Crystal record: RuCuAl (F-43m)

The starting structure is that of Al2Cu (I4/mmm), with 1/2 of the Al replaced by Ru in one ordered arrangement.

Method
The geometry is from PBEsol (Quantum ESPRESSO, 45 Ry cutoff) under symmetry constraints. Values from the machine-learned potential PET-OMat-S, rSCAN (GPAW) and LDA (GPAW) follow a separate relaxation.

Computing times, on virtual CPUs of a shared server
Method | k-points | One run
PBEsol (Quantum ESPRESSO) | 12×12×12 | not given
LDA (GPAW) | 12×12×12 | 55 s on 2 CPUs
rSCAN (GPAW) | 12×12×12 | 2.6 min on 2 CPUs
PET-OMat-S | n/a | under 1 s on 1 CPU
One run is the wall time to compute the 3-atom cell from scratch, at fixed geometry with those k-points, plus any analysis of its bands, orbitals and charges, which differs between methods.

Structure
The crystal is cubic (F-43m). Its primitive cell in JSON:
{"lattice_angstrom": [[-1.9817, 1.9817, 2.8026], [1.9817, -1.9817, 2.8026], [1.9817, 1.9817, -2.8026]], "species": ["Al", "Cu", "Ru"], "fractional": [[0.25, 0.75, 0.5], [0.5, 0.5, 0.0], [0.75, 0.25, 0.5]]}

Properties
Property | PBEsol | PET-OMat-S | rSCAN | LDA
Formation energy (eV/atom) | 0.253 | 0.218 | 0.194 | 0.236
Volume per atom (Å³) | 14.68 | 15.19 | 14.86 | 14.32
Bulk modulus (GPa) | n/a | 149 | n/a | n/a

It has no band gap in PBEsol.

Stability
At 0 K, PET-OMat-S finds no imaginary vibration in a supercell of 24 atoms. In PBEsol it is unstable against its elements.